Relaxed structures: Mn7Fe

One point defect at a time was put into Mn7Fe: Fe vacancy; H interstitial; O interstitial. The perfect cell has 32 atoms. Its lattice was held, and the atoms relaxed.

Mn7Fe (Fm-3m), spin-polarized, relaxed in PBEsol (Quantum ESPRESSO):
{"group": "Fm-3m", "cell": {"a": 6.922}, "sites": [["Fe", "4b", 0, 0, 0.5], ["Mn", "4a", 0, 0, 0], ["Mn", "24d", 0, 0.25, 0.25]]}

Mn7Fe (Fm-3m), spin-polarized, relaxed in LDA (our DFT code) (doubtful):
{"group": "Fm-3m", "cell": {"a": 6.843}, "sites": [["Fe", "4b", 0, 0, 0.5], ["Mn", "4a", 0, 0, 0], ["Mn", "24d", 0, 0.25, 0.25]]}

Mn7Fe (Fm-3m), spin-polarized, relaxed in r2SCAN (VASP) (doubtful):
{"group": "Fm-3m", "cell": {"a": 7.809}, "sites": [["Fe", "4b", 0, 0, 0.5], ["Mn", "4a", 0, 0, 0], ["Mn", "24d", 0, 0.25, 0.25]]}

A neutral Fe vacancy in Mn7Fe (Fm-3m), 32-atom cell, spin-polarized, relaxed in PBEsol (Quantum ESPRESSO):
{"group": "Pm-3m", "cell": {"a": 6.922}, "sites": [["Fe", "3d", 0, 0, 0.5], ["Mn", "1a", 0, 0, 0], ["Mn", "3c", 0, 0.5, 0.5], ["Mn", "12i", 0, 0.2495, 0.2495], ["Mn", "12j", 0.2544, 0.2544, 0.5]]}

A neutral Fe vacancy in Mn7Fe (Fm-3m), 32-atom cell, spin-polarized, relaxed in LDA (our DFT code) (doubtful):
{"group": "Pm-3m", "cell": {"a": 6.843}, "sites": [["Fe", "3d", 0, 0, 0.5], ["Mn", "1a", 0, 0, 0], ["Mn", "3c", 0, 0.5, 0.5], ["Mn", "12i", 0, 0.2487, 0.2487], ["Mn", "12j", 0.2533, 0.2533, 0.5]]}

A neutral Fe vacancy in Mn7Fe (Fm-3m), 32-atom cell, spin-polarized, relaxed in r2SCAN (VASP) (doubtful):
{"group": "Pm-3m", "cell": {"a": 7.809}, "sites": [["Fe", "3d", 0, 0, 0.5], ["Mn", "1a", 0, 0, 0], ["Mn", "3c", 0, 0.5, 0.5], ["Mn", "12i", 0, 0.2504, 0.2504], ["Mn", "12j", 0.2462, 0.2462, 0.5]]}
